TiMo2S4Te2 (P3m1)

This crystal was modelled from WMo2S4Te2 (P3m1) by replacing W by Ti.

We optimised the atoms and lattice with plane-wave r2SCAN+D3(BJ) in VASP, keeping the symmetry. We then ran HLE17 (VASP) on the result.

Computing times, on virtual CPUs of a shared Intel Xeon server
Method | k-points | One run
r2SCAN+D3(BJ) (VASP) | 12×12×2 | 3.7 min on 4 CPUs
HLE17 (VASP) | 12×12×2 | 35 min on 2 CPUs
HSE06+D3(BJ) (VASP) | 7×7×1 | 4.5 min on 16 CPUs
One run is the wall time to compute the 9-atom cell from scratch, at fixed geometry with those k-points, plus any analysis of its bands, orbitals and charges, which differs between methods.

A machine-learned potential finds that this structure, once disturbed, distorts and gains at least 12 meV per atom. The formation energy's elemental references include the S8 molecule. HLE17 is the meta-GGA TPSS with its exchange raised by a quarter and its correlation halved, for band gaps. The density of states is a broadened average over interpolated bands, and can be 20% or more from the value at the Fermi level itself.

Property | Method and value
Formation energy (eV/atom) | r2SCAN+D3(BJ) gives −0.864
Volume per atom (Å³) | r2SCAN+D3(BJ) gives 21.16
Density of states at E_F (states/eV per atom) | r2SCAN+D3(BJ) gives 0.36, HLE17 gives 0.49

It has no band gap in r2SCAN+D3(BJ).

The crystal is trigonal (P3m1). Its primitive cell in extended XYZ format, in Å:
9
Lattice="-1.6634 -2.8811 0 3.3268 0 0 0 0 19.8668" pbc="T T T"
S 0 0 4.537
S 0 0 7.551
S 1.663 -0.96 1.502
S 1.663 -0.96 18.378
Mo 1.663 -0.96 6.045
Mo 1.663 -0.96 13.289
Te 0 0 11.403
Te 0 0 15.182
Ti 0 0 0.015